Orthorhombic Sm2Co3C6 from first principles

The starting structure is that of Tm2Ni3B6 (Cmmm), with Tm replaced by Sm, Ni replaced by Co, and B replaced by C.

Method
VASP relaxed the atoms and the lattice in PBE, with PBE PAW potentials (C, Co, Sm_3), a 520 eV cutoff, Gaussian smearing of 0.1 eV and 5×5×8 k-points along the computed cell's own vectors. The spins are collinear and spin–orbit coupling is left out, so no moment has an orbital part. An atom's moment is the part within a sphere round it, so the atoms' moments needn't add up to the cell's. In a test, such moments on V to Ni lay typically 0.2 to 0.4 μB from measured ordered moments. In a test, a search of spin orders like the one below ended with antiparallel spins for three in four known antiferromagnets, and with parallel ones for seven in eight ferromagnets.

Computing times, on virtual CPUs of a shared Intel Xeon server
Method | k-points | Work | Runs | Total CPU time
PBE (VASP) | 5×5×8 | 1 cell of 11 atoms, relaxed | 7 | 2.2 h
A total includes any relaxation, mostly from another method's geometry, and further runs for band edges, spin states, other properties or references, whose cells and meshes can differ.

The atoms moved far, or the cell changed much in shape, as it relaxed. So its bonds may not be those of the starting structure. The 4f electrons of Sm are frozen in the core, as in Sm³⁺, so no computed moment includes theirs. By Hund's rules the free ion has 0.71 μB, from spin and orbit together, and a crystal's field can lower that. The PBE formation energy is against the pure elements, each relaxed by the same method, and has no fitted corrections. In a test on known compounds, such values lay typically 0.05 eV per atom from measured enthalpies, and over 0.18 in one case of ten.

Results
Net spin moment of the 11-atom cell, without the 4f electrons of Sm: PBE gives 0.57 μB
Formation energy: PBE gives 0.174 eV/atom
Volume: PBE gives 10.39 Å³ per atom

In PBE the state given has parallel spins, and no gap or one of under 0.1 eV. Its spins started with sizes of 2.5 μB on Co. The crystal was first relaxed from a start with parallel spins, and two other patterns of signs were then tried at that geometry. The first state is the one given. The nearest other had antiparallel spins that cancel, and lay 4 meV per atom of Co above it. So small a difference leaves the true order open. The relaxation kept the symmetry of the atoms and their starting spins. Any distortions of under 0.02 Å were then averaged out.

As the formation energy is positive, the crystal is unstable against its elements in this method.

Structure
The crystal is orthorhombic (Cmmm). Its 11-atom cell in fractional coordinates:
a, b, c = 5.762, 5.762, 3.47 Å; α, β, γ = 90°, 90°, 82.65°
C 0.3748 0.0604 0.5
C 0.6252 0.9396 0.5
C 0.0604 0.3748 0.5
C 0.9396 0.6252 0.5
C 0.3236 0.3236 0.5
C 0.6764 0.6764 0.5
Co 0 0 0.5
Co 0.2055 0.2055 0
Co 0.7945 0.7945 0
Sm 0.2971 0.7029 0
Sm 0.7029 0.2971 0

Spin moments in μB, without the 4f electrons of Sm, in the same order of atoms:
PBE: 0.00 0.00 0.00 0.00 −0.02 −0.02 0.84 −0.10 −0.10 −0.02 −0.02